Ti3Nb3Bi2 (R32)

The starting structure is that of Nb3Sb (Pm-3n), with half of the Nb replaced by Ti and Sb replaced by Bi in one ordered arrangement.

The DFT code relaxed the cell in PBEsol, with the DFT code's soft PAW datasets, plane waves to 420 eV, Gaussian smearing of 0.1 eV. That geometry also served for r2SCAN. A copy was also relaxed with the machine-learned potential SevenNet-0.

Computing times, on virtual CPUs of a shared Intel Xeon (Granite Rapids) server
Method | k-points | One run
PBEsol | 7×7×7 | 2.3 min on 1 CPU
r2SCAN | 7×7×7 | 82 s on 1 CPU
SevenNet-0 | n/a | under 1 s on 1 CPU
One run is the wall time to compute the 8-atom cell from scratch, at fixed geometry with those k-points, plus any analysis of its bands, orbitals and charges, which differs between methods.

The density of states is a broadened average over interpolated bands, and can be 20% or more from the value at the Fermi level itself.

The crystal is trigonal (R32). Its primitive cell in JSON:
{"lattice_angstrom": [[3.7511, 2.1657, 3.0098], [-3.7511, 2.1657, 3.0098], [0.0, -4.3314, 3.0098]], "species": ["Ti", "Ti", "Ti", "Nb", "Nb", "Nb", "Bi", "Bi"], "fractional": [[0.5, 0.7652, 0.2348], [0.7652, 0.2348, 0.5], [0.2348, 0.5, 0.7652], [0.0, 0.7563, 0.2437], [0.7563, 0.2437, 0.0], [0.2437, 0.0, 0.7563], [0.7385, 0.7385, 0.7385], [0.2615, 0.2615, 0.2615]]}

Formation energy (eV/atom): PBEsol gives −0.114, SevenNet-0 gives −0.064
Volume per atom (Å³): PBEsol gives 18.34, SevenNet-0 gives 19.13
Bulk modulus (GPa): PBEsol gives 143, SevenNet-0 gives 115
Density of states at E_F (states/eV per atom): PBEsol gives 1.33, r2SCAN gives 1.22
Shear modulus (GPa): PBEsol gives 23, SevenNet-0 gives 27
Highest phonon at Γ (cm⁻¹): PBEsol gives 240, SevenNet-0 gives 186

It has no band gap in PBEsol, and the states at the Fermi level are mainly Ti d and Nb d.

At 0 K, PBEsol finds no imaginary vibration at the zone centre.